Sr2Pt4SnGeSi2 (P21/m)

Sr2Pt4SnGeSi2 was derived from SrPt2GeSi (P4/nmm) by making a 2 + 2 superlattice of Ge and Sn (100) planes (on the ordered crystal's own axes).

Method
We optimised the atoms and lattice with plane-wave r2SCAN in VASP, keeping the symmetry. For comparison we relaxed it with the machine-learned potential PET-MAD-S 1.6.

Computing times, on virtual CPUs of a shared AMD EPYC server
Method | k-points | One run
r2SCAN (VASP) | 8×4×3 | not given
r2SCAN (GPAW) | 8×4×3 | 52 min on 8 CPUs
PET-MAD-S 1.6 | n/a | under 1 s on 1 CPU
One run is the wall time to compute the 20-atom cell from scratch, at fixed geometry with those k-points, plus any analysis of its bands, orbitals and charges, which differs between methods.

The density of states is a broadened average over interpolated bands, and can be 20% or more from the value at the Fermi level itself.

Structure
data_Sr2Pt4SnGeSi2
_symmetry_space_group_name_H-M 'P21/m'
_symmetry_Int_Tables_number 11
_cell_length_a 8.903
_cell_length_b 4.374
_cell_length_c 10.149
_cell_angle_alpha 90
_cell_angle_beta 90.64
_cell_angle_gamma 90
loop_
_atom_site_label
_atom_site_fract_x
_atom_site_fract_y
_atom_site_fract_z
Si1 0.6139 0.25 0.1027
Si2 0.115 0.25 0.1255
Sn1 0.3747 0.25 0.4997
Ge1 0.1279 0.75 0.5004
Sr1 0.3743 0.75 0.2378
Sr2 0.1239 0.25 0.7493
Pt1 0.6585 0.75 0.0017
Pt2 0.1175 0.75 0.0049
Pt3 0.6272 0.25 0.3403
Pt4 0.1149 0.25 0.3624

Properties
Method | Formation energy (eV/atom) | Volume per atom (Å³) | Density of states within 0.4 eV of E_F (states/eV per atom)
r2SCAN | −0.924 | 19.76 | 0.40
PET-MAD-S 1.6 | −0.917 | 19.79 | n/a

It has no band gap in r2SCAN.

Stability
At 0 K, PET-MAD-S 1.6 finds it unstable, with imaginary vibration at the zone centre (down to 41i cm⁻¹).